Relaxed structures: Sn4Si4C3Ge5

In Sn4Si4C3Ge5, one Ge atom in 10 (site 1 of 5) was replaced by As or Bi. All runs used one cell of 32 atoms, in which the atoms and the lattice relaxed.

Sn4Si4C3Ge5 (P1), relaxed in PBEsol:
32
Lattice="0 -7.5496 0 -8.3568 -1.8874 0.0003 -0.4395 -1.8874 -9.9377" pbc="T T T"
Sn -0.623 -5.662 -9.656
Sn -0.623 -1.887 -9.656
Ge -7.304 -9.437 -9.391
Ge -7.304 -5.662 -9.391
Sn -3.506 -7.55 -8.652
Sn -3.506 -3.775 -8.652
C -2.302 -9.437 -8.197
C -2.302 -5.662 -8.197
Si -6.189 -9.437 -7.37
Si -6.189 -5.663 -7.369
C -5.304 -7.55 -7.332
C -5.304 -3.775 -7.332
Si -1.359 -5.662 -6.525
Si -1.359 -1.887 -6.525
Ge -8.274 -9.437 -6.107
Ge -8.274 -5.662 -6.107
Sn -4.508 -7.549 -5.296
Sn -4.508 -3.774 -5.296
Ge -2.884 -5.662 -4.655
Ge -2.884 -1.887 -4.655
Si -7.724 -9.437 -3.761
Si -7.724 -5.662 -3.761
Ge -6.335 -7.55 -3.485
Ge -6.335 -3.775 -3.485
Si -2.458 -5.662 -2.264
Si -2.458 -1.888 -2.264
Ge -1.084 -7.55 -2.136
Ge -1.084 -3.775 -2.136
Sn -4.987 -7.55 -1.222
Sn -4.987 -3.775 -1.222
C -3.771 -5.662 -0.905
C -3.771 -1.887 -0.905

Sn4Si4C3Ge5 (P1), relaxed in HSE12s:
32
Lattice="-0.0005 -7.5672 0.0004 -8.346 -1.8924 -0.0009 -0.4406 -1.8913 -9.9272" pbc="T T T"
Sn -0.614 -5.677 -9.647
Sn -0.614 -1.893 -9.647
Ge -7.303 -9.461 -9.402
Ge -7.303 -5.677 -9.402
Sn -3.494 -7.567 -8.645
Sn -3.493 -3.783 -8.646
C -2.291 -9.459 -8.195
C -2.291 -5.675 -8.195
Si -6.213 -9.459 -7.376
Si -6.213 -5.676 -7.376
C -5.279 -7.567 -7.319
C -5.279 -3.784 -7.319
Si -1.364 -5.675 -6.511
Si -1.364 -1.891 -6.511
Ge -8.277 -9.459 -6.081
Ge -8.277 -5.676 -6.081
Sn -4.503 -7.568 -5.286
Sn -4.503 -3.784 -5.287
Ge -2.914 -5.676 -4.66
Ge -2.914 -1.893 -4.661
Si -7.703 -9.459 -3.742
Si -7.703 -5.675 -3.742
Ge -6.321 -7.567 -3.476
Ge -6.32 -3.783 -3.476
Si -2.45 -5.675 -2.269
Si -2.45 -1.891 -2.269
Ge -1.084 -7.567 -2.129
Ge -1.084 -3.783 -2.129
Sn -4.971 -7.566 -1.22
Sn -4.971 -3.782 -1.22
C -3.76 -5.675 -0.908
C -3.76 -1.891 -0.908

As substituting for Ge (site 1 of 5) in Sn4Si4C3Ge5 (P1), 1 in 10, relaxed in PBEsol:
32
Lattice="-0.0001 -7.592 -0.0008 -8.3389 -1.8982 0.0005 -0.4381 -1.8991 -9.9134" pbc="T T T"
Sn -0.64 -9.438 -9.635
Sn -0.628 -5.744 -9.648
As -7.288 -5.691 -9.388
Ge -7.254 -9.492 -9.321
Sn -3.496 -7.585 -8.622
Sn -3.497 -3.804 -8.623
C -2.296 -9.501 -8.166
C -2.278 -5.683 -8.175
Si -6.127 -9.497 -7.299
C -5.298 -7.545 -7.326
Si -6.139 -5.693 -7.345
C -5.299 -3.844 -7.322
Si -1.344 -5.694 -6.501
Si -1.354 -1.901 -6.493
Ge -8.256 -9.493 -6.099
Ge -8.252 -5.694 -6.113
Sn -4.506 -7.569 -5.285
Sn -4.506 -3.819 -5.279
Ge -2.92 -1.897 -4.662
Ge -2.874 -5.695 -4.635
Si -7.717 -9.481 -3.755
Si -7.708 -5.705 -3.766
Ge -6.327 -7.594 -3.468
Ge -6.355 -3.796 -3.48
Si -2.482 -1.9 -2.275
Si -2.451 -5.694 -2.248
Ge -1.096 -3.782 -2.156
Ge -1.1 -7.608 -2.142
Sn -4.925 -3.798 -1.269
Sn -4.972 -7.592 -1.214
C -3.767 -5.696 -0.889
C -3.773 -1.897 -0.891

As substituting for Ge (site 1 of 5) in Sn4Si4C3Ge5 (P1), 1 in 10, relaxed in HSE12s:
32
Lattice="-0.0016 -7.637 0.0017 -8.3062 -1.911 0.0067 -0.4301 -1.9071 -9.8975" pbc="T T T"
Sn -0.626 -9.499 -9.617
Sn -0.605 -5.772 -9.63
As -7.26 -5.722 -9.37
Ge -7.226 -9.553 -9.311
Sn -3.475 -7.622 -8.603
Sn -3.474 -3.829 -8.604
C -2.277 -9.556 -8.158
C -2.248 -5.713 -8.169
Si -6.117 -9.557 -7.286
C -5.263 -7.572 -7.307
Si -6.121 -5.724 -7.333
C -5.264 -3.879 -7.303
Si -1.333 -5.725 -6.479
Si -1.346 -1.91 -6.476
Ge -8.232 -9.55 -6.066
Ge -8.223 -5.726 -6.08
Sn -4.477 -7.617 -5.273
Sn -4.479 -3.84 -5.267
Ge -2.944 -1.911 -4.669
Ge -2.902 -5.728 -4.637
Si -7.671 -9.539 -3.725
Si -7.663 -5.736 -3.735
Ge -6.297 -7.638 -3.461
Ge -6.32 -3.818 -3.468
Si -2.437 -5.726 -2.252
Si -2.464 -1.91 -2.279
Ge -1.101 -7.65 -2.131
Ge -1.094 -3.804 -2.143
Sn -4.907 -3.818 -1.253
Sn -4.949 -7.636 -1.208
C -3.752 -5.725 -0.888
C -3.755 -1.91 -0.892

As substituting for Ge (site 1 of 5) in Sn4Si4C3Ge5 (P1), 1 in 10, relaxed in HSE06:
32
Lattice="-0.001 -7.6558 0.0009 -8.3156 -1.915 0.0075 -0.4293 -1.9129 -9.9103" pbc="T T T"
Sn -0.624 -9.52 -9.631
Sn -0.603 -5.788 -9.643
As -7.268 -5.736 -9.379
Ge -7.23 -9.575 -9.316
Sn -3.479 -7.64 -8.612
Sn -3.478 -3.839 -8.613
C -2.279 -9.58 -8.169
C -2.249 -5.728 -8.179
Si -6.114 -9.58 -7.29
C -5.272 -7.587 -7.316
Si -6.122 -5.738 -7.34
C -5.273 -3.892 -7.312
Si -1.331 -5.74 -6.485
Si -1.345 -1.915 -6.483
Ge -8.238 -9.574 -6.077
Ge -8.23 -5.74 -6.09
Sn -4.48 -7.636 -5.28
Sn -4.481 -3.85 -5.274
Ge -2.946 -1.916 -4.675
Ge -2.903 -5.743 -4.643
Si -7.68 -9.562 -3.732
Si -7.671 -5.75 -3.741
Ge -6.305 -7.657 -3.468
Ge -6.329 -3.828 -3.475
Si -2.439 -5.74 -2.257
Si -2.465 -1.915 -2.283
Ge -1.102 -7.669 -2.136
Ge -1.095 -3.814 -2.147
Sn -4.916 -3.827 -1.256
Sn -4.958 -7.655 -1.211
C -3.756 -5.74 -0.891
C -3.759 -1.915 -0.895

Bi substituting for Ge (site 1 of 5) in Sn4Si4C3Ge5 (P1), 1 in 10, relaxed in PBEsol:
32
Lattice="-0.0022 -7.6397 0.0012 -8.4354 -1.9124 0.0007 -0.444 -1.9084 -9.9567" pbc="T T T"
Sn -0.732 -9.421 -9.695
Sn -0.793 -5.878 -9.692
Ge -7.378 -9.539 -9.401
Bi -7.333 -5.763 -9.404
Sn -3.554 -3.783 -8.654
Sn -3.584 -7.673 -8.642
C -2.331 -9.539 -8.183
C -2.396 -5.735 -8.177
Si -6.228 -9.546 -7.391
C -5.359 -7.745 -7.318
C -5.343 -3.707 -7.34
Si -6.125 -5.734 -7.11
Si -1.396 -5.737 -6.529
Si -1.368 -1.897 -6.518
Ge -8.349 -9.543 -6.136
Ge -8.39 -5.736 -6.114
Sn -4.552 -7.664 -5.288
Sn -4.533 -3.806 -5.31
Ge -2.948 -5.743 -4.685
Ge -2.91 -1.907 -4.65
Si -7.779 -9.535 -3.781
Si -7.796 -5.741 -3.765
Ge -6.397 -7.637 -3.485
Ge -6.416 -3.821 -3.538
Si -2.478 -5.747 -2.303
Si -2.457 -1.887 -2.276
Ge -1.087 -7.632 -2.186
Ge -1.13 -3.821 -2.185
Sn -4.843 -3.816 -1.402
Sn -5.026 -7.635 -1.222
C -3.774 -5.757 -0.919
C -3.771 -1.876 -0.913

Bi substituting for Ge (site 1 of 5) in Sn4Si4C3Ge5 (P1), 1 in 10, relaxed in HSE12s:
32
Lattice="-0.0047 -7.6922 0.0035 -8.3963 -1.9283 0.0117 -0.4302 -1.9188 -9.9418" pbc="T T T"
Sn -0.703 -9.478 -9.679
Sn -0.752 -5.896 -9.672
Ge -7.338 -9.6 -9.39
Bi -7.307 -5.786 -9.382
Sn -3.552 -7.719 -8.619
Sn -3.519 -3.808 -8.636
C -2.301 -9.599 -8.184
C -2.357 -5.774 -8.171
Si -6.203 -9.615 -7.377
C -5.316 -7.805 -7.296
C -5.294 -3.717 -7.321
Si -6.112 -5.793 -7.113
Si -1.38 -5.78 -6.503
Si -1.356 -1.909 -6.502
Ge -8.31 -9.616 -6.097
Ge -8.358 -5.778 -6.07
Sn -4.516 -7.721 -5.272
Sn -4.5 -3.833 -5.298
Ge -2.975 -5.782 -4.692
Ge -2.933 -1.926 -4.653
Si -7.728 -9.61 -3.744
Si -7.746 -5.778 -3.728
Ge -6.365 -7.692 -3.481
Ge -6.367 -3.851 -3.519
Si -2.462 -5.787 -2.309
Si -2.438 -1.902 -2.28
Ge -1.089 -7.686 -2.172
Ge -1.127 -3.849 -2.167
Sn -4.838 -3.844 -1.36
Sn -5.003 -7.689 -1.223
C -3.754 -5.79 -0.918
C -3.751 -1.897 -0.915

Bi substituting for Ge (site 1 of 5) in Sn4Si4C3Ge5 (P1), 1 in 10, relaxed in HSE06:
32
Lattice="-0.0045 -7.7075 0.0029 -8.4065 -1.9318 0.0115 -0.4307 -1.9233 -9.956" pbc="T T T"
Sn -0.702 -9.499 -9.695
Sn -0.752 -5.91 -9.687
Ge -7.346 -9.62 -9.403
Bi -7.315 -5.799 -9.389
Sn -3.557 -7.735 -8.631
Sn -3.525 -3.816 -8.648
C -2.304 -9.619 -8.195
C -2.36 -5.787 -8.182
Si -6.21 -9.634 -7.387
C -5.325 -7.824 -7.306
C -5.304 -3.724 -7.33
Si -6.113 -5.802 -7.117
Si -1.38 -5.792 -6.511
Si -1.356 -1.913 -6.51
Ge -8.32 -9.635 -6.108
Ge -8.367 -5.789 -6.081
Sn -4.519 -7.738 -5.279
Sn -4.501 -3.839 -5.305
Ge -2.979 -5.794 -4.699
Ge -2.934 -1.928 -4.659
Si -7.737 -9.629 -3.752
Si -7.756 -5.79 -3.735
Ge -6.374 -7.707 -3.489
Ge -6.376 -3.859 -3.527
Si -2.464 -5.799 -2.315
Si -2.439 -1.905 -2.285
Ge -1.09 -7.701 -2.177
Ge -1.129 -3.857 -2.171
Sn -4.848 -3.852 -1.362
Sn -5.012 -7.704 -1.228
C -3.759 -5.802 -0.921
C -3.756 -1.901 -0.918
